Relaxed structures: NbN

In NbN, one N atom in 18 was replaced by C, O or Cl. All runs used one cell of 36 atoms, in which the atoms and the lattice relaxed.

NbN (started in P63/mmc), relaxed in LAK (VASP):
{"group": "P-3m1", "cell": {"a": 3.016, "c": 5.708}, "sites": [["N", "1a", 0, 0, 0], ["N", "1b", 0, 0, 0.5], ["Nb", "2d", "1/3", "2/3", 0.2501]]}

C substituting for N in NbN (P63/mmc), 1 in 18, relaxed in PBEsol (Quantum ESPRESSO):
{"group": "R-3m", "cell": {"a": 8.891, "c": 16.483}, "sites": [["C", "3b", 0, 0, 0.5], ["N", "3a", 0, 0, 0], ["N", "6c", 0, 0, 0.1666], ["N", "6c", 0, 0, 0.3328], ["N", "18f", 0, 0.3336, 0], ["N", "18g", 0, 0.3344, 0.5], ["Nb", "18h", 0.111, 0.222, 0.5827], ["Nb", "18h", 0.1111, 0.2221, 0.25], ["Nb", "18h", 0.1111, 0.5555, 0.5836]]}

O substituting for N in NbN (P63/mmc), 1 in 18, relaxed in PBEsol (Quantum ESPRESSO):
{"group": "R-3m", "cell": {"a": 8.868, "c": 16.57}, "sites": [["N", "3a", 0, 0, 0], ["N", "6c", 0, 0, 0.1668], ["N", "6c", 0, 0, 0.3336], ["N", "18f", 0, 0.3329, 0], ["N", "18g", 0, 0.332, 0.5], ["Nb", "18h", 0.1081, 0.554, 0.2515], ["Nb", "18h", 0.1108, 0.5554, 0.9165], ["Nb", "18h", 0.1111, 0.2222, 0.9163], ["O", "3b", 0, 0, 0.5]]}

Cl substituting for N in NbN (P63/mmc), 1 in 18, relaxed in PBEsol (Quantum ESPRESSO):
{"group": "R-3m", "cell": {"a": 8.943, "c": 16.703}, "sites": [["Cl", "3b", 0, 0, 0.5], ["N", "3a", 0, 0, 0], ["N", "6c", 0, 0, 0.1669], ["N", "6c", 0, 0, 0.3309], ["N", "18f", 0, 0.3331, 0], ["N", "18g", 0, 0.3336, 0.5], ["Nb", "18h", 0.098, 0.549, 0.2553], ["Nb", "18h", 0.1107, 0.5554, 0.9157], ["Nb", "18h", 0.111, 0.2219, 0.9162]]}

Cl substituting for N in NbN (P63/mmc), 1 in 18, relaxed in LAK (VASP):
{"group": "R-3m", "cell": {"a": 9.115, "c": 17.384}, "sites": [["Cl", "3b", 0, 0, 0.5], ["N", "3a", 0, 0, 0], ["N", "6c", 0, 0, 0.1668], ["N", "6c", 0, 0, 0.3303], ["N", "18f", 0, 0.3326, 0], ["N", "18g", 0, 0.3327, 0.5], ["Nb", "18h", 0.0967, 0.5484, 0.2561], ["Nb", "18h", 0.111, 0.5555, 0.9156], ["Nb", "18h", 0.111, 0.2221, 0.916]]}
